Crystal record: Ta3W13 (Amm2)

The starting structure is a calculated one from the Alexandria database (agm003220736).

VASP relaxed the cell in r2SCAN, with PBE PAW potentials (Ta_pv, W_sv), a 450 eV cutoff, Gaussian smearing of 0.1 eV. A copy was also relaxed with PBEsol (VASP) and the machine-learned potential PET-OMAD-S.

Computing times, on virtual CPUs of a shared Intel Xeon server
Method | k-points | One run
r2SCAN (VASP) | 5×5×5 | not given
r2SCAN (GPAW) | 5×5×5 | 33 min on 8 CPUs
PBEsol (VASP) | 5×5×5 | not given
OFR2 (VASP) | 5×5×5 | not given
PET-OMAD-S | n/a | under 1 s on 1 CPU
One run is the wall time to compute the 16-atom cell from scratch, at fixed geometry with those k-points, plus any analysis of its bands, orbitals and charges, which differs between methods.

The density of states is a broadened average over interpolated bands, and can be 20% or more from the value at the Fermi level itself. The k-mesh alone can make changes of about 3% in the density of states, so its trend here is hardly resolved.

The crystal is orthorhombic (Amm2). Its primitive cell in fractional coordinates:
a, b, c = 6.384, 6.39, 6.39 Å; α, β, γ = 89.95°, 90°, 90°
Ta 0 0.0001 0.0001
Ta 0.2513 0.7459 0.7459
Ta 0.7487 0.7459 0.7459
W 0 0.4946 0.4946
W 0.5 0.9994 0.9994
W 0.5 0.4944 0.4944
W 0.2512 0.2486 0.2486
W 0.7488 0.2486 0.2486
W 0 0.9993 0.4949
W 0 0.4949 0.9993
W 0.5 0.9994 0.4946
W 0.5 0.4946 0.9994
W 0.2511 0.2483 0.7463
W 0.7489 0.7463 0.2483
W 0.7489 0.2483 0.7463
W 0.2511 0.7463 0.2483

At 0 K, PET-OMAD-S finds no imaginary vibration at the zone centre.

Formation energy (eV/atom): r2SCAN gives −0.067, PBEsol gives −0.066, PET-OMAD-S gives −0.045
Volume per atom (Å³): r2SCAN gives 16.29, PBEsol gives 16.01, PET-OMAD-S gives 16.02
Bulk modulus (GPa): PET-OMAD-S gives 270
Density of states within 0.4 eV of E_F (states/eV per atom): r2SCAN gives 0.36, PBEsol gives 0.41

It has no band gap in r2SCAN, and the states at the Fermi level are mainly W d.